Relaxed structures: MgP4

In MgP4, a fraction x of the P atoms was replaced by As. Every composition used one cell of 10 atoms with 8 of these sites, and the atoms and the lattice relaxed.

MgP4 (P21/c), relaxed in AM05 (VASP):
{"group": "P2_1/c", "cell": {"a": 5.145, "b": 5.066, "c": 7.53, "beta": 98.53}, "sites": [["Mg", "2a", 0, 0, 0], ["P", "4e", 0.2525, 0.7084, 0.2544], ["P", "4e", 0.3954, 0.1094, 0.5989]]}

MgP4 (P21/c), relaxed in BEEF-vdW (VASP):
{"group": "P2_1/c", "cell": {"a": 5.195, "b": 5.124, "c": 7.589, "beta": 98.81}, "sites": [["Mg", "2a", 0, 0, 0], ["P", "4e", 0.2533, 0.7061, 0.2535], ["P", "4e", 0.3972, 0.109, 0.5991]]}

MgP4 (P21/c), relaxed in TPSS (VASP):
{"group": "P2_1/c", "cell": {"a": 5.175, "b": 5.102, "c": 7.562, "beta": 98.72}, "sites": [["Mg", "2a", 0, 0, 0], ["P", "4e", 0.253, 0.707, 0.2542], ["P", "4e", 0.3955, 0.1097, 0.5985]]}

MgP4 (P21/c), relaxed in r2SCANh (our DFT code):
{"group": "P2_1/c", "cell": {"a": 5.169, "b": 5.097, "c": 7.544, "beta": 98.69}, "sites": [["Mg", "2a", 0, 0, 0], ["P", "4e", 0.2541, 0.7065, 0.2536], ["P", "4e", 0.3978, 0.1082, 0.5994]]}

MgP4 (P21/c), relaxed in PBEsol+D3 (SIESTA):
{"group": "P2_1/c", "cell": {"a": 5.076, "b": 5.052, "c": 7.51, "beta": 99.35}, "sites": [["Mg", "2a", 0, 0, 0], ["P", "4e", 0.2467, 0.7036, 0.2537], ["P", "4e", 0.3926, 0.1138, 0.5966]]}

Mg2AsP7 (P1), relaxed in BEEF-vdW (VASP):
10
Lattice="5.2331 -0.0047 -0.0062 -0.0047 5.1784 0.0132 -1.1619 0.0205 7.573" pbc="T T T"
P 1.995 1.971 0.717
P 3.644 1.079 1.866
As 0.958 3.663 1.927
P 2.727 4.659 3.075
Mg 4.619 2.575 3.84
P 1.391 0.569 4.543
P 3.017 1.543 5.656
P 0.46 4.12 5.711
P 2.1 3.163 6.826
Mg 4.076 0.048 7.513

Mg2AsP7 (P1), relaxed in TPSS (VASP):
10
Lattice="5.209 -0.0036 -0.002 -0.0036 5.1513 0.0116 -1.1505 0.0179 7.541" pbc="T T T"
P 1.978 1.961 0.712
P 3.631 1.077 1.854
As 0.958 3.649 1.925
P 2.727 4.628 3.067
Mg 4.606 2.555 3.824
P 1.377 0.567 4.52
P 3.009 1.53 5.629
P 0.457 4.091 5.691
P 2.104 3.151 6.803
Mg 4.063 0.048 7.49

MgAs2P2 (P21/c), relaxed in AM05 (VASP):
{"group": "P2_1/c", "cell": {"a": 5.269, "b": 5.262, "c": 7.797, "beta": 98.3}, "sites": [["As", "4e", 0.242, 0.7102, 0.2533], ["Mg", "2a", 0, 0, 0], ["P", "4e", 0.3944, 0.1099, 0.5914]]}

MgAs2P2 (P21/c), relaxed in BEEF-vdW (VASP):
{"group": "P2_1/c", "cell": {"a": 5.34, "b": 5.348, "c": 7.888, "beta": 98.51}, "sites": [["As", "4e", 0.2418, 0.7082, 0.2523], ["Mg", "2a", 0, 0, 0], ["P", "4e", 0.3965, 0.1092, 0.5911]]}

MgAs2P2 (P21/c), relaxed in TPSS (VASP):
{"group": "P2_1/c", "cell": {"a": 5.301, "b": 5.304, "c": 7.837, "beta": 98.46}, "sites": [["As", "4e", 0.242, 0.7092, 0.2531], ["Mg", "2a", 0, 0, 0], ["P", "4e", 0.3941, 0.1101, 0.5908]]}

MgAs2P2 (P21/c), relaxed in r2SCANh (our DFT code):
{"group": "P2_1/c", "cell": {"a": 5.293, "b": 5.282, "c": 7.791, "beta": 98.43}, "sites": [["As", "4e", 0.2442, 0.7084, 0.2526], ["Mg", "2a", 0, 0, 0], ["P", "4e", 0.3973, 0.1085, 0.5929]]}

MgAs2P2 (P21/c), relaxed in PBEsol+D3 (SIESTA):
{"group": "P2_1/c", "cell": {"a": 5.2, "b": 5.241, "c": 7.781, "beta": 99.35}, "sites": [["As", "4e", 0.2363, 0.7041, 0.2522], ["Mg", "2a", 0, 0, 0], ["P", "4e", 0.3912, 0.1152, 0.5883]]}

MgAs3P (Pc), relaxed in BEEF-vdW (VASP):
{"group": "Pc", "cell": {"a": 5.385, "b": 5.453, "c": 8.036, "beta": 98.64}, "sites": [["As", "2a", 0.2429, 0.4661, 0.2557], ["As", "2a", 0.3915, 0.1283, 0.0911], ["As", "2a", 0.7752, 0.0504, 0.7522], ["Mg", "2a", 0.9817, 0.2725, 0.4963], ["P", "2a", 0.6086, 0.3624, 0.9047]]}

MgAs3P (Pc), relaxed in TPSS (VASP):
{"group": "Pc", "cell": {"a": 5.336, "b": 5.4, "c": 7.973, "beta": 98.58}, "sites": [["As", "2a", 0.2421, 0.4671, 0.2562], ["As", "2a", 0.3886, 0.1282, 0.0907], ["As", "2a", 0.7738, 0.0489, 0.7511], ["Mg", "2a", 0.9851, 0.2686, 0.4968], ["P", "2a", 0.6103, 0.3631, 0.9052]]}

MgAs4 (P21/c), relaxed in BEEF-vdW (VASP):
{"group": "P2_1/c", "cell": {"a": 5.44, "b": 5.557, "c": 8.165, "beta": 98.64}, "sites": [["As", "4e", 0.2263, 0.7074, 0.2513], ["As", "4e", 0.3877, 0.124, 0.5944], ["Mg", "2a", 0, 0, 0]]}

MgAs4 (P21/c), relaxed in TPSS (VASP):
{"group": "P2_1/c", "cell": {"a": 5.383, "b": 5.498, "c": 8.089, "beta": 98.61}, "sites": [["As", "4e", 0.2266, 0.7088, 0.252], ["As", "4e", 0.3857, 0.1239, 0.594], ["Mg", "2a", 0, 0, 0]]}

MgAs4 (P21/c), relaxed in r2SCANh (our DFT code):
{"group": "P2_1/c", "cell": {"a": 5.374, "b": 5.462, "c": 8.032, "beta": 98.57}, "sites": [["As", "4e", 0.2306, 0.7079, 0.2518], ["As", "4e", 0.389, 0.1214, 0.5952], ["Mg", "2a", 0, 0, 0]]}

MgAs4 (P21/c), relaxed in PBEsol+D3 (SIESTA):
{"group": "P2_1/c", "cell": {"a": 5.257, "b": 5.448, "c": 8.039, "beta": 99.14}, "sites": [["As", "4e", 0.2188, 0.7052, 0.2503], ["As", "4e", 0.3836, 0.1282, 0.5924], ["Mg", "2a", 0, 0, 0]]}
